Ni2InBi (P4mm)

The starting structure is that of NiSi (Pmmn), with Si replaced by equal parts of In and Bi in one ordered arrangement.

We optimised the atoms and lattice with plane-wave PBEsol, keeping the symmetry. For comparison we relaxed it with r2SCAN.

Computing times, on virtual CPUs of a shared Intel Xeon (Granite Rapids) server
Method | k-points | One run
PBEsol | 10×10×7 | 1.8 min on 1 CPU
r2SCAN | 10×10×7 | 68 s on 1 CPU
One run is the wall time to compute the 4-atom cell from scratch, at fixed geometry with those k-points, plus any analysis of its bands, orbitals and charges, which differs between methods.

A machine-learned potential finds that this structure, once disturbed, distorts and gains at least 122 meV per atom. The density of states is a broadened average over interpolated bands, and can be 20% or more from the value at the Fermi level itself. The properties listed below are for a state with no moment on Ni. The Fermi velocity is from interpolated bands, which at times puts it 10 to 20% too low.

data_Ni2InBi
_symmetry_space_group_name_H-M 'P4mm'
_symmetry_Int_Tables_number 99
_cell_length_a 3.594
_cell_length_b 3.594
_cell_length_c 5.364
_cell_angle_alpha 90
_cell_angle_beta 90
_cell_angle_gamma 90
loop_
_atom_site_label
_atom_site_fract_x
_atom_site_fract_y
_atom_site_fract_z
Ni1 0 0 0.6563
Ni2 0.5 0.5 0.3376
In1 0 0 0.1881
Bi1 0.5 0.5 0.8181

Property | Method and value
Formation energy (eV/atom) | PBEsol gives 0.112, r2SCAN gives 0.169
Volume per atom (Å³) | PBEsol gives 17.32, r2SCAN gives 17.73
Density of states at E_F (states/eV per atom) | PBEsol gives 0.44, r2SCAN gives 0.42
Highest phonon at Γ (cm⁻¹) | PBEsol gives 212
Mean Fermi velocity (10⁵ m/s) | PBEsol gives 5.1, r2SCAN gives 5.3

It has no band gap in PBEsol. The machine-learned potential SevenNet-l3i5 has no result, as it relaxes the crystal to another structure.

At 0 K, PBEsol finds it unstable against strain. In PBEsol it is unstable against its elements.